Monoclinic Bi2SSeTe from first principles

This crystal was modelled from Sb2SSeTe (P21/m; itself made from Sb2Te3 by substitution) by replacing Sb by Bi.

How was it computed?
The geometry is from HSE06+D3 (VASP, 450 eV cutoff) under symmetry constraints. Single-point runs followed with r2SCAN-L (VASP). Values from r2SCAN+D3(BJ) (VASP) follow a separate relaxation.

Computing times, on virtual CPUs of a shared Intel Xeon server
Method | k-points | One run
HSE06+D3 (VASP) | 2×4×2 | 11 min on 16 CPUs
r2SCAN+D3(BJ) (VASP) | 5×8×4 | 5.4 min on 6 CPUs
r2SCAN-L (VASP) | 5×8×4 | 6.3 min on 2 CPUs
r2SCAN+D4 (VASP) | 5×8×4 | 8.5 min on 1 CPU
G0W0@r2SCAN (VASP) | 2×4×2 | 26 min on 16 CPUs
evGW0@r2SCAN (VASP) | 2×3×2 | 18 min on 16 CPUs
One run is the wall time to compute the 10-atom cell from scratch, at fixed geometry with those k-points, plus any analysis of its bands, orbitals and charges, which differs between methods. Semilocal runs correct the energies, forces and stresses of HSE06+D3 (VASP) for a coarse k-mesh, and a single run's time leaves them out.

Spin-orbit coupling is left out of the properties listed below, though the crystal holds Bi and Te. The formation energy's elemental references include the S8 molecule. HSE06+D3 (VASP): In tests on layered crystals, this functional mostly had a layer's own lattice within 1%, but put the layers 2 to 3% too far apart. r2SCAN-L is an orbital-free form of r2SCAN, which takes the density's Laplacian in place of the kinetic energy density. r2SCAN-L typically makes a semiconductor's gap 0.8 eV too narrow. The HSE06+D3 k-mesh is coarse, which can put its gap about 0.05 eV off.

What does the calculation predict?
Method | Band gap (eV) | Formation energy (eV/atom) | Volume per atom (Å³) | Harmonic-mean electron mass (m_e)
HSE06+D3 | 0.79 | n/a | 30.40 | n/a
r2SCAN+D3(BJ) | 0.62 | −0.383 | 30.56 | 0.164
r2SCAN-L | 0.61 | n/a | n/a | n/a

In HSE06+D3 the gap is indirect; the conduction edge is mainly Bi p. The self-consistent evGW0@r2SCAN in the program VASP gives a band gap of 0.74 eV. Rev-vdW-DF2 in the program VASP disagrees on the band gap, giving 0.22 eV. Local-orbital LDA in the program GPAW disagrees on the band gap, giving 0.30 eV.

Where are the atoms?
data_Bi2SSeTe
_symmetry_space_group_name_H-M 'P21/m'
_symmetry_Int_Tables_number 11
_cell_length_a 7.207
_cell_length_b 4.168
_cell_length_c 10.472
_cell_angle_alpha 90
_cell_angle_beta 104.94
_cell_angle_gamma 90
loop_
_atom_site_label
_atom_site_fract_x
_atom_site_fract_y
_atom_site_fract_z
S1 0.0343 0.25 0.3224
Se1 0.2482 0.25 0.0056
Bi1 0.6644 0.25 0.1903
Bi2 0.1464 0.75 0.1875
Te1 0.4403 0.25 0.6344